Computed properties of InB5N6 (Amm2)

This crystal was derived from AlB5N6 (Amm2; itself made from BN by substitution) by replacing Al by In.

We optimised the atoms and lattice with plane-wave PBE+D3(BJ) in VASP, keeping the symmetry. We then ran the hybrid HSE06@PBE (GPAW) on the result.

Computing times, on virtual CPUs of a shared server
Method | k-points | One run
PBE+D3(BJ) (VASP) | 11×11×5 | not given
HSE06@PBE (GPAW) | 6×6×3 | 15 min on 8 CPUs
One run is the wall time to compute the 12-atom cell from scratch, at fixed geometry with those k-points, plus any analysis of its bands, orbitals and charges, which differs between methods.

A machine-learned potential finds that this structure, once disturbed, distorts and gains at least 261 meV per atom.

Property | Method and value
Band gap (eV) | PBE+D3(BJ) gives 0.27, HSE06@PBE gives 1.72
Formation energy (eV/atom) | PBE+D3(BJ) gives −0.548
Volume per atom (Å³) | PBE+D3(BJ) gives 10.51

The tight-binding model GFN1-xTB has no result, as it relaxes the crystal to another structure.

The crystal is orthorhombic (Amm2). Its primitive cell in POSCAR format:
InB5N6
1.0
0 2.6247 0
0 -1.3123 -7.2069
-6.6685 0 0
B N In
5 6 1
Direct
0.0065 0.0131 0
0.3147 0.6293 0.5
0.337 0.6741 0
0.6752 0.3503 0.5
0.6712 0.3425 0
0.4505 0.901 0
0.8561 0.7121 0.5
0.7829 0.5658 0
0.2194 0.4388 0.5
0.1164 0.2329 0
0.5823 0.1645 0.5
0.9877 0.9755 0.5

In has 3 N at 1.89 to 1.90 Å; B has 3 N at 1.34 to 1.64 Å.